Relaxed structures: CrNiCo4Al2

In CrNiCo4Al2, every Ni atom was replaced by V, Mn or Os. Each began in the structure of CrNiCo4Al2, and the atoms and the lattice relaxed within its symmetry.

CrNiCo4Al2 (R-3m), spin-polarized, relaxed in PBEsol:
{"group": "R-3m", "cell": {"a": 3.973, "c": 19.41}, "sites": [["Al", "6c", 0, 0, 0.2494], ["Co", "6c", 0, 0, 0.1248], ["Co", "6c", 0, 0, 0.3747], ["Cr", "3a", 0, 0, 0], ["Ni", "3b", 0, 0, 0.5]]}
